Na2SrSiS4 (I-42m)

Na2SrSiS4 was built from Li2SrGeS4 (I-42m) by replacing Li by Na, then replacing Ge by Si.

How was it computed?
VASP relaxed the cell in r2SCAN, with PBE PAW potentials (Na_pv, Si, S, Sr_sv), a 500 eV cutoff, Gaussian smearing of 0.02 eV. That geometry also served for the hybrid HSE06@PBE (GPAW). A copy was also relaxed with PBEsol (Quantum ESPRESSO).

Computing times, on virtual CPUs of a shared Intel Xeon server
Method | k-points | One run
r2SCAN (VASP) | 5×5×5 | not given
r2SCAN (GPAW) | 5×5×5 | 5.6 min on 2 CPUs
PBEsol (Quantum ESPRESSO) | 5×5×5 | not given
HSE06@PBE (GPAW) | 3×3×3 | 1.8 min on 2 CPUs
One run is the wall time to compute the 8-atom cell from scratch, at fixed geometry with those k-points, plus any analysis of its bands, orbitals and charges, which differs between methods.

The formation energy's elemental references include the S8 molecule.

Where are the atoms?
The crystal is tetragonal (I-42m). Its primitive cell in JSON:
{"lattice_angstrom": [[3.737, -3.5366, 3.5366], [3.737, 3.5366, -3.5366], [-3.737, 3.5366, 3.5366]], "species": ["Na", "Na", "S", "S", "S", "S", "Si", "Sr"], "fractional": [[0.75, 0.25, 0.5], [0.25, 0.75, 0.5], [0.1627, 0.5143, 0.0], [0.4857, 0.4857, 0.6483], [0.5143, 0.1627, 0.0], [0.8373, 0.8373, 0.3517], [0.5, 0.5, 0.0], [0.0, 0.0, 0.0]]}

What does the calculation predict?
Property | Method and value
Band gap (eV) | r2SCAN gives 3.56, HSE06@PBE gives 4.09, PBEsol gives 2.99
Formation energy (eV/atom) | r2SCAN gives −1.497, PBEsol gives −1.306
Volume per atom (Å³) | r2SCAN gives 23.37, PBEsol gives 23.03
Harmonic-mean electron mass (m_e) | r2SCAN gives 0.507

In r2SCAN the gap is direct; the valence edge is mainly S p; the conduction edge is mainly Si s and Sr d.

What is known of its stability?
At 0 K, the machine-learned potential PET-MAD-S 1.6 finds it unstable against strain.